Relaxed structures: Nb2GaC

Films of Nb2GaC with (11-20) faces were cut to different thicknesses. Each has the bulk's composition, and bare surfaces. The in-plane lattice was held at the bulk's, and all atoms relaxed.

The (11-20) surface of Nb2GaC (P63/mmc), 4.7 Å film, relaxed in r2SCAN:
24
Lattice="13.5515 0 0 0 5.4347 0 0 0 16.1201" pbc="T T F"
Ga 10.164 0.57 6.646
Nb 1.085 0.966 6.571
Nb 5.69 0.966 6.571
C 0 2.717 6.572
C 6.776 2.717 6.572
Nb 7.861 4.469 6.571
Nb 12.466 4.469 6.571
Ga 3.388 4.865 6.646
C 0 0 8.06
C 6.776 0 8.06
Ga 3.388 1.806 8.06
Nb 8.053 1.8 8.06
Nb 12.274 1.8 8.06
Nb 1.277 3.635 8.06
Nb 5.498 3.635 8.06
Ga 10.164 3.628 8.06
Ga 10.164 0.57 9.474
Nb 1.085 0.966 9.549
Nb 5.69 0.966 9.549
C 0 2.717 9.548
C 6.776 2.717 9.548
Nb 7.861 4.469 9.549
Nb 12.466 4.469 9.549
Ga 3.388 4.865 9.474

The (11-20) surface of Nb2GaC (P63/mmc), 4.7 Å film, relaxed in PBEsol:
24
Lattice="13.468 0 0 0 5.4003 0 0 0 16.1201" pbc="T T F"
Ga 10.101 0.614 6.649
Nb 1.096 0.962 6.59
Nb 5.638 0.962 6.59
C 0 2.7 6.574
C 6.734 2.7 6.574
Nb 7.83 4.438 6.59
Nb 12.372 4.438 6.59
Ga 3.367 4.786 6.649
C 0 0 8.06
C 6.734 0 8.06
Ga 3.367 1.8 8.06
Nb 7.992 1.785 8.06
Nb 12.21 1.785 8.06
Nb 1.258 3.615 8.06
Nb 5.476 3.615 8.06
Ga 10.101 3.6 8.06
Ga 10.101 0.614 9.472
Nb 1.096 0.962 9.53
Nb 5.638 0.962 9.53
C 0 2.7 9.546
C 6.734 2.7 9.546
Nb 7.83 4.438 9.53
Nb 12.372 4.438 9.53
Ga 3.367 4.786 9.472

The (11-20) surface of Nb2GaC (P63/mmc), 6.2 Å film, relaxed in r2SCAN:
32
Lattice="13.5515 0 0 0 5.4347 0 0 0 17.6801" pbc="T T F"
Nb 1.073 0.967 6.526
Nb 5.702 0.967 6.526
Nb 7.849 4.468 6.526
Nb 12.478 4.468 6.526
C 0 2.717 6.574
C 6.776 2.717 6.574
Ga 10.164 0.523 6.966
Ga 3.388 4.912 6.966
Ga 3.388 1.951 7.786
Ga 10.164 3.484 7.786
C 0 0 8.058
C 6.776 0 8.058
Nb 8.012 1.803 8.099
Nb 12.315 1.803 8.099
Nb 1.236 3.631 8.099
Nb 5.54 3.631 8.099
Nb 1.236 0.914 9.581
Nb 5.54 0.914 9.581
C 0 2.717 9.622
C 6.776 2.717 9.622
Nb 8.012 4.521 9.581
Nb 12.315 4.521 9.581
Ga 10.164 0.766 9.894
Ga 3.388 4.668 9.894
Ga 3.388 2.194 10.714
Ga 10.164 3.24 10.714
C 0 0 11.106
C 6.776 0 11.106
Nb 7.849 1.75 11.154
Nb 12.478 1.75 11.154
Nb 1.073 3.684 11.154
Nb 5.702 3.684 11.154

The (11-20) surface of Nb2GaC (P63/mmc), 6.2 Å film, relaxed in PBEsol:
32
Lattice="13.468 0 0 0 5.4003 0 0 0 17.6801" pbc="T T F"
Nb 1.089 0.966 6.552
Nb 5.645 0.966 6.552
C 0 2.7 6.564
C 6.734 2.7 6.564
Nb 7.823 4.434 6.552
Nb 12.379 4.434 6.552
Ga 10.101 0.567 6.91
Ga 3.367 4.834 6.91
Ga 3.367 1.911 7.828
Ga 10.101 3.489 7.828
C 0 0 8.063
C 6.734 0 8.063
Nb 7.954 1.793 8.094
Nb 12.248 1.793 8.094
Nb 1.22 3.607 8.094
Nb 5.514 3.607 8.094
Nb 1.22 0.907 9.586
Nb 5.514 0.907 9.586
C 0 2.7 9.617
C 6.734 2.7 9.617
Nb 7.954 4.493 9.586
Nb 12.248 4.493 9.586
Ga 10.101 0.789 9.852
Ga 3.367 4.611 9.852
Ga 3.367 2.133 10.77
Ga 10.101 3.267 10.77
C 0 0 11.116
C 6.734 0 11.116
Nb 7.823 1.734 11.128
Nb 12.379 1.734 11.128
Nb 1.089 3.666 11.128
Nb 5.645 3.666 11.128

The (11-20) surface of Nb2GaC (P63/mmc), 7.8 Å film, relaxed in r2SCAN:
40
Lattice="13.5515 0 0 0 5.4347 0 0 0 19.2402" pbc="T T F"
C 0 2.717 6.494
C 6.776 2.717 6.494
Nb 1.132 0.992 6.561
Nb 5.644 0.992 6.561
Nb 7.908 4.442 6.561
Nb 12.419 4.442 6.561
Ga 10.164 0.62 6.724
Ga 3.388 4.815 6.724
Ga 3.388 1.827 7.937
Ga 10.164 3.608 7.937
C 0 0 8.05
C 6.776 0 8.05
Nb 8.01 1.807 8.017
Nb 12.317 1.807 8.017
Nb 1.234 3.628 8.017
Nb 5.542 3.628 8.017
Nb 1.198 0.911 9.62
Nb 5.578 0.911 9.62
Ga 10.164 0.901 9.62
C 0 2.717 9.62
C 6.776 2.717 9.62
Ga 3.388 4.533 9.62
Nb 7.973 4.524 9.62
Nb 12.354 4.524 9.62
C 0 0 11.191
C 6.776 0 11.191
Nb 8.01 1.807 11.223
Nb 12.317 1.807 11.223
Nb 1.234 3.628 11.223
Nb 5.542 3.628 11.223
Ga 3.388 1.827 11.303
Ga 10.164 3.608 11.303
Ga 10.164 0.62 12.516
Ga 3.388 4.815 12.516
Nb 1.132 0.992 12.679
Nb 5.644 0.992 12.679
C 0 2.717 12.746
C 6.776 2.717 12.746
Nb 7.908 4.442 12.679
Nb 12.419 4.442 12.679

The (11-20) surface of Nb2GaC (P63/mmc), 7.8 Å film, relaxed in PBEsol:
40
Lattice="13.468 0 0 0 5.4003 0 0 0 19.2402" pbc="T T F"
C 0 2.7 6.513
C 6.734 2.7 6.513
Nb 1.142 0.989 6.588
Nb 5.592 0.989 6.588
Nb 7.876 4.411 6.588
Nb 12.326 4.411 6.588
Ga 10.101 0.643 6.739
Ga 3.367 4.757 6.739
C 0 0 8.049
C 6.734 0 8.049
Ga 3.367 1.818 7.954
Nb 7.952 1.795 8.035
Nb 12.25 1.795 8.035
Nb 1.218 3.605 8.035
Nb 5.516 3.605 8.035
Ga 10.101 3.582 7.954
Nb 1.186 0.902 9.62
Nb 5.548 0.902 9.62
Ga 10.101 0.892 9.62
C 0 2.7 9.62
C 6.734 2.7 9.62
Ga 3.367 4.508 9.62
Nb 7.92 4.499 9.62
Nb 12.282 4.499 9.62
C 0 0 11.191
C 6.734 0 11.191
Nb 7.952 1.795 11.205
Nb 12.25 1.795 11.205
Nb 1.218 3.605 11.205
Nb 5.516 3.605 11.205
Ga 3.367 1.818 11.287
Ga 10.101 3.582 11.287
Ga 10.101 0.643 12.501
Ga 3.367 4.757 12.501
Nb 1.142 0.989 12.653
Nb 5.592 0.989 12.653
C 0 2.7 12.727
C 6.734 2.7 12.727
Nb 7.876 4.411 12.653
Nb 12.326 4.411 12.653
